Relaxed structures: Ir5Co3Al8

The amount of Pd in Ir5Co3Al8 was varied, by putting it in place of one Ir atom (site 2 of 5) in cells of 32 and 16 atoms. In each cell the atoms and the lattice relaxed.

Pd substituting for Ir (site 2 of 5) in Ir5Co3Al8 (Amm2), 10% Pd, spin-polarized, relaxed in LDA (VASP):
32
Lattice="0 5.8373 0 5.8546 0 0 -2.9273 -2.9186 -11.6581" pbc="T T T"
Ir -1.464 0 -10.284
Ir 1.464 0 -10.291
Ir -1.464 2.919 -10.284
Ir 1.464 2.919 -10.284
Al 0.006 -1.446 -8.778
Al 2.921 -1.446 -8.778
Al 0.006 1.446 -8.778
Al 2.921 1.446 -8.778
Pd -1.464 2.919 -7.269
Ir 1.464 2.919 -7.258
Ir -1.464 0 -7.244
Ir 1.464 0 -7.243
Al 0.005 1.514 -5.699
Al 2.922 1.514 -5.699
Al 0.005 4.323 -5.699
Al 2.922 4.323 -5.699
Ir 1.464 0 -4.28
Ir 4.391 0 -4.291
Co 1.464 2.919 -4.298
Co 4.391 2.919 -4.277
Al -0.003 1.527 -2.84
Al 2.93 1.527 -2.84
Al -0.003 4.31 -2.84
Al 2.93 4.31 -2.84
Co 1.464 0 -1.513
Co 4.391 0 -1.503
Co 1.464 2.919 -1.475
Co 4.391 2.919 -1.469
Al 0.002 1.449 -0.17
Al 2.925 1.449 -0.17
Al 0.002 4.388 -0.17
Al 2.925 4.388 -0.17

Pd substituting for Ir (site 2 of 5) in Ir5Co3Al8 (Amm2), 20% Pd, relaxed in LDA (VASP):
16
Lattice="-2.9162 0 0 0 5.805 0 0 -2.9025 -11.7993" pbc="T T T"
Ir -1.458 0 -10.42
Ir -1.458 2.903 -10.427
Al 0 -1.435 -8.901
Al 0 1.435 -8.901
Pd -1.458 2.903 -7.359
Ir -1.458 0 -7.331
Al 0 1.509 -5.752
Al 0 4.296 -5.752
Ir -1.458 0 -4.337
Co -1.458 2.903 -4.306
Al 0 1.517 -2.87
Al 0 4.288 -2.87
Co -1.458 0 -1.54
Co -1.458 2.903 -1.477
Al 0 1.438 -0.176
Al 0 4.367 -0.176
